Relaxed structures: Sn8Ge3Si5

In Sn8Ge3Si5, one Sn atom in 16 (site 2 of 8) was replaced by Ga or As. All runs used one cell of 32 atoms, in which the atoms and the lattice relaxed.

Ga substituting for Sn (site 2 of 8) in Sn8Ge3Si5 (Pm), 1 in 16, relaxed in r2SCAN:
32
Lattice="0 8.3679 0 -8.5355 0 0.0064 4.2587 4.184 12.1374" pbc="T T T"
Si -2.18 4.191 1.16
Si -2.18 8.361 1.16
Sn -6.413 4.195 1.613
Sn -6.413 8.357 1.613
Sn -4.024 4.203 2.989
Sn -0.293 4.334 2.958
Sn -0.293 8.218 2.958
Sn -4.024 8.349 2.989
Sn -0.23 2.092 4.638
Ga -0.282 6.276 4.741
Sn -4.04 2.092 4.81
Sn -4.055 6.276 4.848
Sn 1.971 6.276 6.073
Sn 2.078 10.46 6.189
Si -2.007 6.276 6.408
Si -2.06 10.46 6.462
Ge 2.101 4.224 7.716
Ge 2.101 8.328 7.716
Ge -2.077 4.202 7.775
Ge -2.077 8.35 7.775
Si -4.305 4.193 8.959
Si -4.305 8.359 8.959
Si 0.071 4.19 9.131
Si 0.071 8.362 9.131
Sn -4.392 6.276 10.479
Ge 0.139 6.276 10.483
Sn -4.396 10.46 10.461
Ge 0.144 10.46 10.454
Sn -2.027 10.46 11.932
Sn -2.04 6.276 11.963
Si 2.035 6.276 12.023
Si 2.023 10.46 12.005

Ga substituting for Sn (site 2 of 8) in Sn8Ge3Si5 (Pm), 1 in 16, relaxed in PBEsol:
32
Lattice="0 8.3338 0 -8.5091 0 0.0059 4.2462 4.1669 12.0976" pbc="T T T"
Si -2.176 4.174 1.14
Si -2.176 8.327 1.14
Sn -6.393 4.18 1.622
Sn -6.393 8.32 1.622
Sn -0.308 4.324 2.942
Sn -0.308 8.176 2.942
Sn -3.998 4.189 2.982
Sn -3.998 8.312 2.982
Sn -0.239 2.083 4.612
Ga -0.298 6.25 4.726
Sn -4.017 2.083 4.804
Sn -4.032 6.25 4.848
Sn 1.959 6.25 6.036
Sn 2.067 10.417 6.158
Si -1.994 6.25 6.41
Si -2.043 10.417 6.454
Ge 2.095 4.211 7.686
Ge 2.095 8.29 7.686
Ge -2.066 4.183 7.763
Ge -2.066 8.317 7.763
Si -4.29 4.175 8.924
Si -4.29 8.326 8.924
Si 0.072 4.173 9.099
Si 0.072 8.328 9.099
Sn -4.378 6.25 10.444
Ge 0.14 6.25 10.442
Sn -4.384 10.417 10.427
Ge 0.147 10.417 10.411
Sn -2.03 6.25 11.928
Sn -2.017 10.417 11.892
Si 2.028 6.25 11.978
Si 2.016 10.417 11.961

Ga substituting for Sn (site 2 of 8) in Sn8Ge3Si5 (Pm), 1 in 16, relaxed in HSE06:
32
Lattice="0 8.3465 0 -8.534 0 0.0069 4.2572 4.1733 12.143" pbc="T T T"
Si -2.18 4.18 1.163
Si -2.18 8.34 1.163
Sn -6.41 4.184 1.612
Sn -6.41 8.336 1.612
Sn -0.29 4.322 2.948
Sn -0.29 8.198 2.948
Sn -4.026 4.192 2.983
Sn -4.026 8.328 2.983
Sn -0.231 2.087 4.642
Sn -4.044 2.087 4.812
Sn -4.054 6.26 4.849
Ga -0.275 6.26 4.753
Sn 1.983 6.26 6.08
Sn 2.077 10.433 6.189
Si -2.015 6.26 6.413
Si -2.064 10.433 6.458
Ge 2.103 4.211 7.722
Ge 2.103 8.308 7.722
Ge -2.081 4.19 7.78
Ge -2.081 8.33 7.78
Si -4.303 4.179 8.969
Si -4.303 8.34 8.969
Si 0.068 4.179 9.133
Si 0.068 8.341 9.133
Sn -4.39 6.26 10.488
Ge 0.136 6.26 10.49
Sn -4.395 10.433 10.475
Ge 0.141 10.433 10.462
Sn -2.028 10.433 11.938
Sn -2.041 6.26 11.968
Si 2.037 6.26 12.027
Si 2.024 10.433 12.011

As substituting for Sn (site 2 of 8) in Sn8Ge3Si5 (Pm), 1 in 16, relaxed in r2SCAN:
32
Lattice="0 8.5045 0 -8.5891 0 0.0057 4.2864 4.2522 11.952" pbc="T T T"
Si -2.217 4.282 1.127
Si -2.217 8.474 1.127
Sn -6.423 4.302 1.556
Sn -6.423 8.455 1.556
Sn -0.274 4.299 2.883
Sn -0.274 8.458 2.883
Sn -4.049 4.246 2.959
Sn -4.049 8.511 2.959
Sn -0.25 2.126 4.636
As -0.249 6.378 4.617
Sn -4.061 2.126 4.736
Sn -4.058 6.378 4.702
Sn 2.055 6.378 6.059
Sn 2.105 10.631 6.097
Si -2.024 6.378 6.302
Si -2.103 10.631 6.408
Ge 2.076 4.261 7.62
Ge 2.076 8.496 7.62
Ge -2.06 4.272 7.668
Ge -2.06 8.484 7.668
Si -4.337 4.294 8.787
Si -4.337 8.463 8.787
Si 0.068 4.268 9.026
Si 0.068 8.489 9.026
Sn -4.435 10.631 10.234
Sn -4.437 6.378 10.317
Ge 0.141 10.631 10.289
Ge 0.124 6.378 10.364
Sn -2.064 10.631 11.71
Sn -2.093 6.378 11.818
Si 2.046 10.631 11.806
Si 2.057 6.378 11.872

As substituting for Sn (site 2 of 8) in Sn8Ge3Si5 (Pm), 1 in 16, relaxed in PBEsol:
32
Lattice="0 8.4738 0 -8.5693 0 0.0054 4.2769 4.2369 11.8873" pbc="T T T"
Si -2.214 4.268 1.099
Si -2.214 8.443 1.099
Sn -6.41 4.295 1.567
Sn -6.41 8.416 1.567
Sn -4.025 4.234 2.942
Sn -0.291 4.284 2.863
Sn -0.291 8.427 2.863
Sn -4.025 8.477 2.942
Sn -0.267 2.118 4.613
As -0.26 6.355 4.587
Sn -4.042 2.118 4.72
Sn -4.04 6.355 4.695
Sn 2.041 6.355 6.01
Sn 2.095 10.592 6.051
Si -2.01 6.355 6.285
Si -2.097 10.592 6.4
Ge 2.071 4.247 7.577
Ge -2.049 4.261 7.64
Ge -2.049 8.45 7.64
Ge 2.071 8.464 7.577
Si -4.321 4.286 8.727
Si -4.321 8.425 8.727
Si 0.068 4.256 8.981
Si 0.068 8.455 8.981
Sn -4.428 10.592 10.162
Ge 0.145 10.592 10.224
Sn -4.425 6.355 10.265
Ge 0.125 6.355 10.309
Sn -2.061 10.592 11.635
Si 2.044 10.592 11.732
Sn -2.086 6.355 11.763
Si 2.054 6.355 11.808

As substituting for Sn (site 2 of 8) in Sn8Ge3Si5 (Pm), 1 in 16, relaxed in HSE06:
32
Lattice="0 8.4969 0 -8.5752 0 0.005 4.2804 4.2485 11.9494" pbc="T T T"
Si -2.212 4.278 1.133
Si -2.212 8.467 1.133
Sn -6.414 4.297 1.555
Sn -6.414 8.448 1.555
Sn -0.272 4.295 2.886
Sn -0.272 8.451 2.886
Sn -4.044 4.241 2.956
Sn -4.044 8.504 2.956
Sn -0.248 2.124 4.633
As -0.244 6.373 4.612
Sn -4.056 2.124 4.728
Sn -4.052 6.373 4.692
Sn 2.054 6.373 6.053
Sn 2.103 10.621 6.093
Si -2.023 6.373 6.292
Si -2.102 10.621 6.399
Ge 2.075 4.257 7.614
Ge 2.075 8.488 7.614
Ge -2.058 4.269 7.662
Ge -2.058 8.477 7.662
Si -4.328 4.289 8.79
Si -4.328 8.456 8.79
Si 0.067 4.265 9.024
Si 0.067 8.481 9.024
Sn -4.426 10.621 10.235
Sn -4.429 6.373 10.317
Ge 0.14 10.621 10.292
Ge 0.123 6.373 10.365
Sn -2.064 10.621 11.713
Sn -2.092 6.373 11.819
Si 2.049 10.621 11.808
Si 2.058 6.373 11.873
